Monoclinic Cu2Si2PBi3 from first principles

Cu2Si2PBi3 was derived from Cu2Sn2PAs3 (C2) by replacing As by Bi, then replacing Sn by Si.

How was it computed?
VASP relaxed the cell in r2SCAN, with PBE PAW potentials (Si, P, Cu, Bi_d), a 500 eV cutoff, Gaussian smearing of 0.1 eV. That geometry also served for the hybrid HSE06 (VASP). A copy was also relaxed with the machine-learned potential PET-MAD-S 1.6.

Computing times, on virtual CPUs of a shared Intel Xeon server
Method | k-points | One run
r2SCAN (VASP) | 7×7×7 | not given
r2SCAN (GPAW) | 7×7×7 | 6.7 min on 8 CPUs
HSE06 (VASP) | 6×6×6 | not given
PET-MAD-S 1.6 | n/a | under 1 s on 1 CPU
One run is the wall time to compute the 8-atom cell from scratch, at fixed geometry with those k-points, plus any analysis of its bands, orbitals and charges, which differs between methods. HSE06 (VASP) takes its exact exchange from every second k-point along each axis.

The formation energy's elemental references include orthorhombic P. HSE06 tends to make a metal's bands too wide and its moments too large, so a GGA is often nearer to measurement. The density of states is a broadened average over interpolated bands, and can be 20% or more from the value at the Fermi level itself.

Where are the atoms?
data_Cu2Si2PBi3
_symmetry_space_group_name_H-M 'C2'
_symmetry_Int_Tables_number 5
_cell_length_a 11.943
_cell_length_b 6.329
_cell_length_c 5.627
_cell_angle_alpha 90
_cell_angle_beta 109.03
_cell_angle_gamma 90
loop_
_atom_site_label
_atom_site_fract_x
_atom_site_fract_y
_atom_site_fract_z
P1 0 0.2528 0.5
Cu1 0.0996 0.0388 0.8124
Bi1 0 0.7301 0
Bi2 0.2603 0.2096 0.2123
Si1 0.1242 0.4694 0.3858

What does the calculation predict?
Method | Formation energy (eV/atom) | Volume per atom (Å³) | Bulk modulus (GPa) | Density of states at E_F (states/eV per atom)
r2SCAN | 0.204 | 25.13 | n/a | 0.15
HSE06 | n/a | n/a | n/a | 0.05
PET-MAD-S 1.6 | 0.201 | 25.23 | 54 | n/a

It has no band gap in r2SCAN, and the states at the Fermi level are mainly Bi p and Cu d. It has none in HSE06 either.

What is known of its stability?
At 0 K, PET-MAD-S 1.6 finds no imaginary vibration in a supercell of 64 atoms. In r2SCAN it is unstable against its elements.